Computed properties of NbVW2Si2C6 (Cm)

This crystal was modelled from NbWSiC3 (P3m1; itself made from SiC by substitution) by replacing 50% of the Nb by V in an ordered pattern.

How was it computed?
r2SCAN: meta-GGA DFT (VASP), gave the structure
PBEsol: plane-wave DFT (VASP), relaxed for itself
PET-OMAD-S: machine-learned potential, relaxed for itself

Computing times, on virtual CPUs of a shared Intel Xeon server
Method | k-points | One run
r2SCAN (VASP) | 10×10×10 | not given
r2SCAN (GPAW) | 10×10×10 | 27 min on 8 CPUs
PBEsol (VASP) | 10×10×10 | not given
PET-OMAD-S | n/a | under 1 s on 1 CPU
One run is the wall time to compute the 12-atom cell from scratch, at fixed geometry with those k-points, plus any analysis of its bands, orbitals and charges, which differs between methods.

A machine-learned potential finds that this structure, once disturbed, distorts and gains at least 170 meV per atom. The formation energy's elemental references include diamond-cubic C. The density of states is a broadened average over interpolated bands, and can be 20% or more from the value at the Fermi level itself.

Where are the atoms?
The crystal is monoclinic (Cm). Its primitive cell in POSCAR format:
NbVW2Si2C6
1.0
-3.1406 0 0
0 5.4328 0.0066
-1.5703 -2.7269 -8.3854
C Si V Nb W
6 2 1 1 2
Direct
0.008 0.9938 0.984
0.5092 0.4898 0.9817
0.8171 0.838 0.3657
0.3383 0.3369 0.3234
0.1576 0.1705 0.6848
0.6564 0.6829 0.6872
0.0432 0.2905 0.9136
0.5414 0.7917 0.9172
0.7023 0.9635 0.5955
0.2131 0.4535 0.5738
0.3818 0.6417 0.2364
0.8816 0.0972 0.2368

What is known of its stability?
At 0 K, PET-OMAD-S finds no imaginary vibration in a supercell of 48 atoms. In r2SCAN it is unstable against its elements.

What does the calculation predict?
Method | Formation energy (eV/atom) | Volume per atom (Å³) | Bulk modulus (GPa) | Density of states within 0.4 eV of E_F (states/eV per atom)
r2SCAN | 0.123 | 11.92 | n/a | 0.34
PBEsol | 0.225 | 11.77 | n/a | 0.37
PET-OMAD-S | 0.235 | 11.82 | 217 | n/a

It has no band gap in r2SCAN, and the states at the Fermi level are mainly W d and V d.